Relaxed structures: LaIrSn3

The outermost plane of Sn on both faces of a (100) film of LaIrSn3 was replaced by Al, Ge or Cd. The film has 20 atoms in its cell. They relaxed, at the in-plane lattice that an earlier step gave it.

A (100) film of LaIrSn3, about 10 Å thick (on the ordered crystal's own axes), relaxed in PBEsol:
20
Lattice="4.7576 0 0 0 10.901 0 0 0 20.1384" pbc="T T F"
Sn 0 2.65 6.103
Sn 2.379 0.693 6.163
Sn 0 8.057 6.488
Ir 2.379 9.143 6.907
La 2.379 5.534 6.97
Sn 2.379 2.479 8.586
Ir 0 3.597 8.598
La 0 10.804 8.65
Sn 0 6.115 9.106
Sn 2.379 8.002 9.175
Sn 2.379 0.664 11.033
Sn 0 2.552 10.963
La 2.379 5.353 11.489
Ir 2.379 9.048 11.54
Sn 0 7.929 11.552
La 0 0.083 13.169
Ir 0 3.693 13.231
Sn 2.379 2.607 13.65
Sn 0 6.143 13.976
Sn 2.379 8.1 14.035

A (100) film of LaIrSn3, about 10 Å thick (on the ordered crystal's own axes), relaxed in r2SCAN:
20
Lattice="4.7576 0 0 0 10.901 0 0 0 20.1384" pbc="T T F"
Sn 2.379 0.709 6.128
Sn 0 2.673 6.099
Sn 0 8.082 6.379
Ir 2.379 9.148 6.846
La 2.379 5.517 6.873
Sn 2.379 2.468 8.61
Ir 0 3.574 8.634
La 0 10.794 8.654
Sn 0 6.107 9.048
Sn 2.379 8.001 9.118
Sn 0 2.55 11.02
Sn 2.379 0.656 11.091
La 2.379 5.344 11.484
Sn 0 7.918 11.529
Ir 2.379 9.025 11.505
La 0 0.066 13.265
Ir 0 3.697 13.292
Sn 2.379 2.632 13.759
Sn 0 6.16 14.011
Sn 2.379 8.124 14.039

A (100) film of LaIrSn3, about 10 Å thick (on the ordered crystal's own axes), with Al for the outermost Sn, relaxed in PBEsol:
20
Lattice="4.7576 0 0 0 10.901 0 0 0 20.9339" pbc="T T F"
Al 2.379 0.603 6.72
Al 0 2.314 6.845
Sn 0 8.141 6.925
Ir 2.379 9.207 7.412
La 2.379 5.599 7.466
Sn 2.379 2.494 8.854
Ir 0 3.703 8.855
La 0 10.734 9.051
Sn 0 6.207 9.578
Sn 2.379 8.071 9.701
Sn 0 2.621 11.233
Sn 2.379 0.756 11.356
La 2.379 5.284 11.883
Sn 0 7.944 12.079
Ir 2.379 9.154 12.079
La 0 0.149 13.468
Ir 0 3.756 13.522
Sn 2.379 2.691 14.009
Al 2.379 7.765 14.089
Al 0 6.053 14.213

A (100) film of LaIrSn3, about 10 Å thick (on the ordered crystal's own axes), with Al for the outermost Sn, relaxed in r2SCAN:
20
Lattice="4.7576 0 0 0 10.901 0 0 0 20.9339" pbc="T T F"
Al 2.379 0.621 6.67
Al 0 2.359 6.832
Sn 0 8.185 6.799
Ir 2.379 9.217 7.331
La 2.379 5.567 7.385
Sn 2.379 2.46 8.871
Ir 0 3.669 8.897
La 0 10.732 9.05
Sn 0 6.193 9.54
Sn 2.379 8.068 9.628
Sn 0 2.618 11.306
Sn 2.379 0.743 11.394
La 2.379 5.281 11.884
Ir 2.379 9.12 12.037
Sn 0 7.911 12.063
La 0 0.117 13.549
Ir 0 3.766 13.603
Sn 2.379 2.735 14.135
Al 2.379 7.81 14.102
Al 0 6.072 14.264

A (100) film of LaIrSn3, about 10 Å thick (on the ordered crystal's own axes), with Ge for the outermost Sn, relaxed in PBEsol:
20
Lattice="4.7576 0 0 0 10.901 0 0 0 20.9339" pbc="T T F"
Ge 0 2.33 6.834
Ge 2.379 0.686 6.853
Sn 0 8.116 6.927
La 2.379 5.612 7.41
Ir 2.379 9.273 7.35
Ir 0 3.585 8.94
Sn 2.379 2.491 8.974
La 0 10.806 9.089
Sn 0 6.13 9.504
Sn 2.379 8.044 9.585
Sn 0 2.593 11.349
Sn 2.379 0.68 11.43
La 2.379 5.356 11.845
Sn 0 7.941 11.96
Ir 2.379 9.035 11.994
La 0 0.162 13.524
Ir 0 3.823 13.584
Sn 2.379 2.665 14.007
Ge 0 6.136 14.081
Ge 2.379 7.781 14.099

A (100) film of LaIrSn3, about 10 Å thick (on the ordered crystal's own axes), with Ge for the outermost Sn, relaxed in r2SCAN:
20
Lattice="4.7576 0 0 0 10.901 0 0 0 20.9339" pbc="T T F"
Ge 2.379 0.703 6.839
Ge 0 2.398 6.828
Sn 0 8.139 6.805
La 2.379 5.563 7.311
Ir 2.379 9.278 7.276
Sn 2.379 2.471 9.007
Ir 0 3.559 8.995
La 0 10.806 9.076
Sn 0 6.118 9.444
Sn 2.379 8.037 9.51
Sn 0 2.586 11.424
Sn 2.379 0.667 11.49
La 2.379 5.356 11.858
Sn 0 7.922 11.927
Ir 2.379 9.009 11.939
La 0 0.113 13.623
Ir 0 3.828 13.658
Sn 2.379 2.688 14.129
Ge 0 6.154 14.095
Ge 2.379 7.849 14.106

A (100) film of LaIrSn3, about 10 Å thick (on the ordered crystal's own axes), with Cd for the outermost Sn, relaxed in PBEsol:
20
Lattice="4.7576 0 0 0 10.901 0 0 0 20.9339" pbc="T T F"
Cd 2.379 0.476 6.263
Cd 0 2.258 6.501
Sn 0 8.117 6.908
La 2.379 5.802 7.502
Ir 2.379 9.047 7.547
Sn 2.379 2.615 8.672
Ir 0 3.807 8.741
La 0 10.691 8.879
Sn 0 6.192 9.723
Sn 2.379 8.069 9.897
Sn 0 2.618 11.036
Sn 2.379 0.742 11.211
La 2.379 5.241 12.055
Ir 2.379 9.258 12.193
Sn 0 8.066 12.262
La 0 0.351 13.432
Ir 0 3.596 13.387
Sn 2.379 2.666 14.026
Cd 2.379 7.708 14.433
Cd 0 5.926 14.671

A (100) film of LaIrSn3, about 10 Å thick (on the ordered crystal's own axes), with Cd for the outermost Sn, relaxed in r2SCAN:
20
Lattice="4.7576 0 0 0 10.901 0 0 0 20.9339" pbc="T T F"
Cd 2.379 0.483 6.147
Cd 0 2.315 6.436
Sn 0 8.163 6.8
La 2.379 5.787 7.402
Ir 2.379 9.063 7.481
Sn 2.379 2.578 8.7
Ir 0 3.753 8.769
La 0 10.692 8.904
Sn 0 6.176 9.648
Sn 2.379 8.062 9.831
Sn 0 2.612 11.103
Sn 2.379 0.725 11.286
La 2.379 5.241 12.03
Sn 0 8.029 12.234
Ir 2.379 9.204 12.165
La 0 0.337 13.532
Ir 0 3.612 13.453
Sn 2.379 2.713 14.134
Cd 2.379 7.766 14.497
Cd 0 5.934 14.787
